Trigonal Pb4GeCSn2 from first principles

Pb4GeCSn2 was derived from Si2GeSn (P3m1; itself made from Ge by substitution) by replacing Si by Pb, then making a 1 + 1 superlattice of Ge and C (0001) planes.

How was it computed?
VASP relaxed the cell in r2SCAN, with PBE PAW potentials (C, Ge_d, Sn_d, Pb_d), a 520 eV cutoff, Gaussian smearing of 0.1 eV. A copy was also relaxed with PBE (VASP) and the machine-learned potential PET-OMAD-S.

Computing times, on virtual CPUs of a shared server
Method | k-points | One run
r2SCAN (VASP) | 10×10×3 | not given
r2SCAN (GPAW) | 10×10×3 | 13 min on 8 CPUs
PBE (VASP) | 10×10×3 | not given
rSCAN (GPAW) | 10×10×3 | 14 min on 8 CPUs
PET-OMAD-S | n/a | under 1 s on 1 CPU
One run is the wall time to compute the 8-atom cell from scratch, at fixed geometry with those k-points, plus any analysis of its bands, orbitals and charges, which differs between methods.

A machine-learned potential finds that this structure, once disturbed, distorts and gains at least 59 meV per atom. The density of states is a broadened average over interpolated bands, and can be 20% or more from the value at the Fermi level itself. The formation energy's elemental references include diamond-cubic C.

What does the calculation predict?
Property | Method and value
Formation energy (eV/atom) | r2SCAN gives 0.606, PBE gives 0.624, PET-OMAD-S gives 0.624
Volume per atom (Å³) | r2SCAN gives 31.71, PBE gives 33.08, PET-OMAD-S gives 31.38
Bulk modulus (GPa) | PET-OMAD-S gives 38
Density of states within 0.4 eV of E_F (states/eV per atom) | r2SCAN gives 0.41, PBE gives 0.54

It has no band gap in r2SCAN.

What is known of its stability?
At 0 K, PET-OMAD-S finds a vibration that is very soft or unstable. In r2SCAN it is unstable against its elements.

Where are the atoms?
data_Pb4GeCSn2
_symmetry_space_group_name_H-M 'P3m1'
_symmetry_Int_Tables_number 156
_cell_length_a 4.398
_cell_length_b 4.398
_cell_length_c 15.143
_cell_angle_alpha 90
_cell_angle_beta 90
_cell_angle_gamma 120
loop_
_atom_site_label
_atom_site_fract_x
_atom_site_fract_y
_atom_site_fract_z
Pb1 0 0 0.228
Pb2 0 0 0.7023
Pb3 0 0 0.0302
Pb4 0 0 0.4978
C1 0.3333 0.6667 0.4634
Ge1 0.3333 0.6667 0.9664
Sn1 0.3333 0.6667 0.3199
Sn2 0.3333 0.6667 0.792